Relaxed structures: SnSiO4

In SnSiO4, every Sn atom was replaced by Ge, Zr or Hf. Each began in the structure of SnSiO4, and the atoms and the lattice relaxed within its symmetry.

GeSiO4 (P2), relaxed in r2SCAN:
{"group": "P2", "cell": {"a": 5.529, "b": 4.951, "c": 8.592, "beta": 90.07}, "sites": [["Ge", "1b", 0, 0.9632, 0.5], ["Ge", "2e", 0.3475, 0.2705, 0.266], ["O", "2e", 0.0959, 0.76, 0.6522], ["O", "2e", 0.107, 0.2614, 0.1358], ["O", "2e", 0.2178, 0.6436, 0.936], ["O", "2e", 0.2451, 0.1642, 0.4471], ["O", "2e", 0.4146, 0.0749, 0.8041], ["O", "2e", 0.4536, 0.597, 0.2903], ["Si", "1a", 0, 0.4544, 0], ["Si", "2e", 0.319, 0.7696, 0.7753]]}

ZrSiO4 (P2), relaxed in r2SCAN:
{"group": "P2", "cell": {"a": 5.886, "b": 5.555, "c": 8.706, "beta": 100.45}, "sites": [["O", "2e", 0.0342, 0.7971, 0.6777], ["O", "2e", 0.1219, 0.31, 0.1479], ["O", "2e", 0.2059, 0.6445, 0.9577], ["O", "2e", 0.2845, 0.1949, 0.4904], ["O", "2e", 0.417, 0.0036, 0.8148], ["O", "2e", 0.4288, 0.5568, 0.7247], ["Si", "1a", 0, 0.4714, 0], ["Si", "2e", 0.2753, 0.7512, 0.7998], ["Zr", "1b", 0, 0.0132, 0.5], ["Zr", "2e", 0.4227, 0.2497, 0.2905]]}

HfSiO4 (P2), relaxed in r2SCAN:
{"group": "P2", "cell": {"a": 5.85, "b": 5.548, "c": 8.652, "beta": 100.53}, "sites": [["Hf", "1b", 0, 0.0143, 0.5], ["Hf", "2e", 0.4222, 0.2492, 0.2917], ["O", "2e", 0.0365, 0.8003, 0.6772], ["O", "2e", 0.1218, 0.3099, 0.1491], ["O", "2e", 0.2075, 0.6451, 0.9583], ["O", "2e", 0.2845, 0.1948, 0.4913], ["O", "2e", 0.424, 0.0021, 0.815], ["O", "2e", 0.4297, 0.5545, 0.7239], ["Si", "1a", 0, 0.4715, 0], ["Si", "2e", 0.279, 0.7512, 0.7998]]}

GeSiO4 (P2), held on the lattice of SnSiO4, relaxed in r2SCAN:
{"group": "P2", "cell": {"a": 5.735, "b": 5.262, "c": 8.394, "beta": 98.03}, "sites": [["Ge", "1b", 0, 0.0141, 0.5], ["Ge", "2e", 0.3594, 0.2483, 0.2747], ["O", "2e", 0.0877, 0.8148, 0.6605], ["O", "2e", 0.1015, 0.3165, 0.1476], ["O", "2e", 0.2188, 0.6669, 0.9474], ["O", "2e", 0.2522, 0.1793, 0.4575], ["O", "2e", 0.4642, 0.5179, 0.7117], ["O", "2e", 0.4926, 0.9994, 0.8054], ["Si", "1a", 0, 0.5009, 0], ["Si", "2e", 0.3239, 0.7496, 0.7833]]}
